Relaxed structures: In3Al3PAs5

One point defect at a time was put into In3Al3PAs5: As vacancy (site 3 of 5); As vacancy (site 5 of 5); As-on-In antisite (site 2 of 3). The perfect cell has 24 atoms. Its lattice was held, and the atoms relaxed.

In3Al3PAs5 (Pmm2), relaxed in PBE (VASP):
{"group": "Pmm2", "cell": {"a": 4.173, "b": 4.183, "c": 17.78}, "sites": [["Al", "1b", 0, 0.5, 0.2384], ["Al", "1c", 0.5, 0, 0.0823], ["Al", "1c", 0.5, 0, 0.7576], ["As", "1a", 0, 0, 0.3153], ["As", "1a", 0, 0, 0.6804], ["As", "1d", 0.5, 0.5, 0.1601], ["As", "1d", 0.5, 0.5, 0.4978], ["As", "1d", 0.5, 0.5, 0.8345], ["In", "1b", 0, 0.5, 0.5887], ["In", "1b", 0, 0.5, 0.9261], ["In", "1c", 0.5, 0, 0.4072], ["P", "1a", 0, 0, 0.0116]]}

A neutral As vacancy (site 3 of 5) in In3Al3PAs5 (Pmm2), 24-atom cell, relaxed in PBE (VASP):
23
Lattice="-4.183 4.173 0 4.183 4.173 0 0 -4.173 -17.7801" pbc="T T T"
In -2.059 0.017 -16.441
In 2.124 -0.024 -16.441
As -1.978 2.083 -14.758
As 2.196 2.083 -14.818
Al 0.086 -2.09 -13.397
Al 0.167 2.083 -13.375
As 0.199 -0.021 -11.986
As 0.199 4.186 -11.986
In -1.867 0.189 -10.295
In -1.867 3.976 -10.295
As 2.024 2.083 -8.887
In -0.539 2.083 -7.846
In -0.458 6.256 -6.901
As -0.088 0.211 -5.749
As -0.088 3.955 -5.749
Al -2.16 4.171 -4.325
Al 2.023 4.167 -4.325
As -2.148 2.083 -2.909
As 2.073 2.083 -2.905
Al -0.023 2.083 -1.504
Al -0.019 6.256 -1.478
P 0.018 0.002 -0.212
P 0.018 4.164 -0.212

A neutral As vacancy (site 5 of 5) in In3Al3PAs5 (Pmm2), 24-atom cell, spin-polarized, relaxed in PBE (VASP):
23
Lattice="-4.183 4.173 0 4.183 4.173 0 0 -4.173 -17.7801" pbc="T T T"
In 2.076 -0.2 -16.627
In -2.106 -0.143 -16.503
As 2.076 1.906 -14.907
As -2.106 1.969 -14.878
Al -0.026 -2.177 -13.493
Al -0.004 1.996 -13.493
As -0.032 -0.069 -12.08
As 0.002 4.104 -12.08
In -2.106 0.013 -10.392
In 2.076 0.015 -10.444
As -2.106 2.149 -8.756
As 2.076 2.102 -8.758
In -0.015 2.238 -7.11
In -0.015 6.411 -7.11
As -0.184 0.167 -5.394
As 0.154 4.34 -5.394
Al -2.106 4.848 -4.636
Al 2.076 4.762 -3.487
As 2.076 2.273 -2.823
Al -0.093 1.778 -1.658
Al 0.063 5.951 -1.658
P -0.083 3.893 -0.348
P 0.053 8.066 -0.348

A neutral As-on-In antisite (site 2 of 3) in In3Al3PAs5 (Pmm2), 24-atom cell, relaxed in PBE (VASP):
24
Lattice="-4.183 4.173 0 4.183 4.173 0 0 -4.173 -17.7801" pbc="T T T"
In -2.091 0 -16.475
In 2.091 0 -16.469
As -2.091 2.087 -14.843
As 2.091 2.086 -14.843
Al 0 -2.087 -13.482
Al 0 2.087 -13.482
As -0.009 0 -12.107
As 0.009 4.173 -12.107
As -2.091 0 -10.471
In 2.091 0 -10.466
As -2.091 2.063 -8.855
As 2.091 2.11 -8.855
In 0 2.087 -7.228
In 0 6.26 -7.228
As -0.001 0 -5.595
As 0.001 4.173 -5.595
Al -2.091 4.173 -4.232
Al 2.091 4.173 -4.224
As -2.091 2.089 -2.841
As 2.091 2.084 -2.841
Al 0 2.087 -1.461
Al 0 6.26 -1.461
P -0.003 0 -0.209
P 0.003 4.173 -0.209
